Relaxed structures: GaAl2P3

The amount of Ge in GaAl2P3 was varied, by putting it in place of one Ga atom in cells of 54 and 24 atoms. In each cell the atoms and the lattice relaxed.

Ge substituting for Ga in GaAl2P3 (P3m1), 11.1% Ge, relaxed in PBEsol (VASP):
{"group": "R3m", "cell": {"a": 11.589, "c": 28.313}, "sites": [["Al", "9b", 0.1105, 0.5552, 0.8891], ["Al", "9b", 0.1107, 0.2213, 0.8894], ["Al", "9b", 0.1109, 0.2218, 0.5558], ["Al", "9b", 0.2211, 0.4423, 0.3339], ["Al", "9b", 0.2218, 0.1109, 0.0002], ["Al", "9b", 0.2221, 0.111, 0.3331], ["Ga", "3a", 0, 0, 0.1111], ["Ga", "3a", 0, 0, 0.444], ["Ga", "18c", 0.0023, 0.335, 0.1107], ["Ge", "3a", 0, 0, 0.7782], ["P", "3a", 0, 0, 0.028], ["P", "3a", 0, 0, 0.3608], ["P", "3a", 0, 0, 0.6949], ["P", "9b", 0.1097, 0.5549, 0.4718], ["P", "9b", 0.1108, 0.2216, 0.4722], ["P", "9b", 0.111, 0.2219, 0.1389], ["P", "9b", 0.2216, 0.1108, 0.5837], ["P", "9b", 0.222, 0.4441, 0.5832], ["P", "9b", 0.2221, 0.4441, 0.9161], ["P", "18c", 0.0002, 0.334, 0.6944]]}

Ge substituting for Ga in GaAl2P3 (P3m1), 25% Ge, spin-polarized, relaxed in PBEsol (VASP):
{"group": "P3m1", "cell": {"a": 7.74, "c": 9.425}, "sites": [["Al", "1b", "1/3", "2/3", 0.6664], ["Al", "1c", "2/3", "1/3", 0.9983], ["Al", "3d", 0.1666, 0.3333, 0.999], ["Al", "3d", 0.3345, 0.1673, 0.6655], ["Ga", "3d", 0.5015, 0.003, 0.3354], ["Ge", "1a", 0, 0, 0.3306], ["P", "1a", 0, 0, 0.5826], ["P", "1b", "1/3", "2/3", 0.9177], ["P", "1c", "2/3", "1/3", 0.2494], ["P", "3d", 0.0003, 0.5001, 0.5841], ["P", "3d", 0.1693, 0.3386, 0.2509], ["P", "3d", 0.3326, 0.1663, 0.9168]]}
